Relaxed structures: Mn2CoGa

Superlattices of Mn2CoGa and Fe2CoGa were built with (001) interfaces. Each has n planes of Mn and then n of Fe, and n was varied. Each stands free: its atoms and lattice relaxed, so the two kinds of layer share one in-plane lattice. The two pure crystals are given unstrained, in the same structure.

Mn2CoGa (F-43m), spin-polarized, relaxed in PBEsol (GPAW) (doubtful):
{"group": "F-43m", "cell": {"a": 5.688}, "sites": [["Co", "4b", 0, 0, 0.5], ["Ga", "4d", 0.25, 0.25, 0.75], ["Mn", "4a", 0, 0, 0], ["Mn", "4c", 0.25, 0.25, 0.25]]}

Mn2CoGa (F-43m), spin-polarized, relaxed in LAK (VASP) (doubtful: the run may have ended in a false, metastable or unconverged electronic or spin state):
{"group": "F-43m", "cell": {"a": 6.007}, "sites": [["Co", "4b", 0, 0, 0.5], ["Ga", "4d", 0.25, 0.25, 0.75], ["Mn", "4a", 0, 0, 0], ["Mn", "4c", 0.25, 0.25, 0.25]]}

MnFeCoGa (F-43m), 1 + 1 superlattice, spin-polarized, relaxed in r2SCAN (VASP):
{"group": "F-43m", "cell": {"a": 5.775}, "sites": [["Co", "4b", 0, 0, 0.5], ["Fe", "4a", 0, 0, 0], ["Ga", "4c", 0.25, 0.25, 0.25], ["Mn", "4d", 0.25, 0.25, 0.75]]}

MnFeCoGa (F-43m), 1 + 1 superlattice, spin-polarized, relaxed in PBEsol (GPAW):
{"group": "F-43m", "cell": {"a": 5.647}, "sites": [["Co", "4b", 0, 0, 0.5], ["Fe", "4a", 0, 0, 0], ["Ga", "4d", 0.25, 0.25, 0.75], ["Mn", "4c", 0.25, 0.25, 0.25]]}

MnFeCoGa (F-43m), 1 + 1 superlattice, spin-polarized, relaxed in optB88-vdW (VASP):
{"group": "F-43m", "cell": {"a": 5.686}, "sites": [["Co", "4b", 0, 0, 0.5], ["Fe", "4a", 0, 0, 0], ["Ga", "4d", 0.25, 0.25, 0.75], ["Mn", "4c", 0.25, 0.25, 0.25]]}

MnFeCoGa (F-43m), 1 + 1 superlattice, spin-polarized, relaxed in LDA (Quantum ESPRESSO):
{"group": "F-43m", "cell": {"a": 5.559}, "sites": [["Co", "4b", 0, 0, 0.5], ["Fe", "4a", 0, 0, 0], ["Ga", "4d", 0.25, 0.25, 0.75], ["Mn", "4c", 0.25, 0.25, 0.25]]}

MnFeCoGa (F-43m), 1 + 1 superlattice, spin-polarized, relaxed in LAK (VASP):
{"group": "F-43m", "cell": {"a": 5.959}, "sites": [["Co", "4b", 0, 0, 0.5], ["Fe", "4a", 0, 0, 0], ["Ga", "4d", 0.25, 0.25, 0.75], ["Mn", "4c", 0.25, 0.25, 0.25]]}

MnFeCoGa (F-43m), 1 + 1 superlattice, spin-polarized, relaxed in MS-PBEl (VASP) (doubtful):
{"group": "F-43m", "cell": {"a": 5.698}, "sites": [["Co", "4b", 0, 0, 0.5], ["Fe", "4a", 0, 0, 0], ["Ga", "4d", 0.25, 0.25, 0.75], ["Mn", "4c", 0.25, 0.25, 0.25]]}

MnFeCoGa (Pmm2), 2 + 2 superlattice, spin-polarized, relaxed in PBEsol (GPAW) (doubtful):
{"group": "Pmm2", "cell": {"a": 3.98, "b": 4.007, "c": 5.727}, "sites": [["Co", "1a", 0, 0, 0.4987], ["Co", "1d", 0.5, 0.5, 0.0032], ["Fe", "1a", 0, 0, 0.0021], ["Fe", "1c", 0.5, 0, 0.2447], ["Ga", "1b", 0, 0.5, 0.2455], ["Ga", "1c", 0.5, 0, 0.7559], ["Mn", "1b", 0, 0.5, 0.7492], ["Mn", "1d", 0.5, 0.5, 0.5008]]}

MnFeCoGa (I-4m2), 3 + 3 superlattice, spin-polarized, relaxed in PBEsol (GPAW) (doubtful):
{"group": "I-4m2", "cell": {"a": 3.989, "c": 17.149}, "sites": [["Co", "2b", 0, 0, 0.5], ["Co", "4e", 0, 0, 0.1673], ["Fe", "2d", 0, 0.5, 0.75], ["Fe", "4e", 0, 0, 0.3327], ["Ga", "2c", 0, 0.5, 0.25], ["Ga", "4f", 0, 0.5, 0.5859], ["Mn", "2a", 0, 0, 0], ["Mn", "4f", 0, 0.5, 0.0843]]}

Fe2CoGa (F-43m), spin-polarized, relaxed in r2SCAN (VASP):
{"group": "F-43m", "cell": {"a": 5.725}, "sites": [["Co", "4b", 0, 0, 0.5], ["Fe", "4a", 0, 0, 0], ["Fe", "4c", 0.25, 0.25, 0.25], ["Ga", "4d", 0.25, 0.25, 0.75]]}

Fe2CoGa (F-43m), spin-polarized, relaxed in PBEsol (GPAW):
{"group": "F-43m", "cell": {"a": 5.663}, "sites": [["Co", "4b", 0, 0, 0.5], ["Fe", "4a", 0, 0, 0], ["Fe", "4c", 0.25, 0.25, 0.25], ["Ga", "4d", 0.25, 0.25, 0.75]]}

Fe2CoGa (F-43m), spin-polarized, relaxed in LDA (Quantum ESPRESSO):
{"group": "F-43m", "cell": {"a": 5.57}, "sites": [["Co", "4b", 0, 0, 0.5], ["Fe", "4a", 0, 0, 0], ["Fe", "4c", 0.25, 0.25, 0.25], ["Ga", "4d", 0.25, 0.25, 0.75]]}

Fe2CoGa (F-43m), spin-polarized, relaxed in LAK (VASP):
{"group": "F-43m", "cell": {"a": 5.862}, "sites": [["Co", "4b", 0, 0, 0.5], ["Fe", "4a", 0, 0, 0], ["Fe", "4c", 0.25, 0.25, 0.25], ["Ga", "4d", 0.25, 0.25, 0.75]]}

Fe2CoGa (F-43m), spin-polarized, relaxed in MS-PBEl (VASP):
{"group": "F-43m", "cell": {"a": 5.704}, "sites": [["Co", "4b", 0, 0, 0.5], ["Fe", "4a", 0, 0, 0], ["Fe", "4c", 0.25, 0.25, 0.25], ["Ga", "4d", 0.25, 0.25, 0.75]]}
